Relaxed structures: TiSi

A uniaxial stress strained TiSi along [010]. Positive strain is tensile. The atoms and the rest of the lattice relaxed, so that the only stress is the imposed one.

TiSi (Cmmm), -1% uniaxial strain along [010], relaxed in PBE:
{"group": "Cmmm", "cell": {"a": 3.652, "b": 4.172, "c": 3.821}, "sites": [["Si", "2d", 0, 0, 0.5], ["Ti", "2b", 0, 0.5, 0]]}

TiSi (Cmmm), +1% uniaxial strain along [010], relaxed in PBE:
{"group": "Cmmm", "cell": {"a": 3.629, "b": 4.256, "c": 3.803}, "sites": [["Si", "2d", 0, 0, 0.5], ["Ti", "2b", 0, 0.5, 0]]}

TiSi (Cmmm), +2% uniaxial strain along [010], relaxed in PBE:
{"group": "Cmmm", "cell": {"a": 3.621, "b": 4.298, "c": 3.792}, "sites": [["Si", "2d", 0, 0, 0.5], ["Ti", "2b", 0, 0.5, 0]]}

TiSi (Cmmm), +2% uniaxial strain along [010], other dimensions held, relaxed in PBE:
{"group": "Cmmm", "cell": {"a": 3.639, "b": 4.298, "c": 3.813}, "sites": [["Si", "2d", 0, 0, 0.5], ["Ti", "2b", 0, 0.5, 0]]}
